Relaxed structures: BaTiO3

One point defect at a time was put into BaTiO3: Ti vacancy; Ba vacancy. The perfect cell has 30 atoms. Its lattice was held, and the atoms relaxed.

BaTiO3 (Pm), relaxed in PBE (VASP):
{"group": "Pm", "cell": {"a": 3.991, "b": 3.991, "c": 4.181, "beta": 90.0}, "sites": [["Ba", "1b", 0.5, 0.5, 0.4106], ["O", "1a", 0.4998, 0, 0.9392], ["O", "1a", 0.9999, 0, 0.4576], ["O", "1b", 0.9999, 0.5, 0.9391], ["Ti", "1a", 0.0002, 0, 0.8935]]}

A neutral Ti vacancy in BaTiO3 (Pm), 30-atom cell, spin-polarized, relaxed in PBE (VASP):
29
Lattice="4.1811 0 5.6447 4.1811 -5.6447 0 8.3621 2.8223 -2.8223" pbc="T T T"
O 8.592 -1.462 -1.379
O 4.474 1.412 -1.412
O 8.517 1.265 -1.265
Ba 10.852 -2.811 -0.11
Ba 6.514 -2.94 0.022
Ba 2.424 -2.836 -0.005
O 2.666 -0.042 0.042
Ti 4.447 0.001 -0.001
O 6.646 0.014 -0.014
O 10.623 0.021 -0.021
Ti 8.695 -0.058 0.058
O 8.738 -4.207 1.383
O 4.568 -1.392 1.392
O 8.57 -1.424 1.424
O 12.741 -1.397 1.397
O 4.463 -4.125 1.496
O 8.592 1.379 1.462
Ti 4.587 -2.831 2.831
O 6.477 -2.828 2.828
Ti 8.832 -2.809 2.809
O 10.699 -2.79 2.79
Ti 12.863 -2.83 2.83
O 14.644 -2.772 2.772
Ba 2.424 0.005 2.836
Ba 10.852 0.11 2.811
Ba 6.514 -0.022 2.94
O 8.605 -4.089 4.089
O 4.463 -1.496 4.125
O 8.738 -1.383 4.207

A neutral Ba vacancy in BaTiO3 (Pm), 30-atom cell, spin-polarized, relaxed in PBE (VASP):
29
Lattice="4.1811 0 5.6447 4.1811 -5.6447 0 8.3621 2.8223 -2.8223" pbc="T T T"
O 8.633 -1.379 -1.443
O 4.484 1.392 -1.438
O 8.596 1.446 -1.445
Ba 2.465 -2.841 0.018
Ba 10.77 -2.815 -0.007
O 2.293 -0.055 0.003
Ti 8.738 -0.067 0.03
Ti 0.508 0.035 0.01
Ti 4.662 -0.045 0.023
O 6.473 0.04 -0.003
O 10.567 0.021 -0.013
O 8.688 -4.254 1.431
O 4.417 -4.241 1.419
O 4.42 -1.375 1.43
O 8.665 -1.385 1.43
O 12.777 -1.377 1.377
O 8.572 1.419 1.403
Ti 4.689 -2.832 2.788
O 10.654 -2.819 2.783
O 14.748 -2.81 2.801
Ba 2.429 0.012 2.81
Ba 6.645 -0.017 2.839
Ba 10.829 -0.01 2.832
Ti 12.919 -2.853 2.889
O 6.474 -2.825 2.877
Ti 8.843 -2.845 2.868
O 8.601 -4.253 4.197
O 4.45 -1.393 4.215
O 8.61 -1.388 4.21
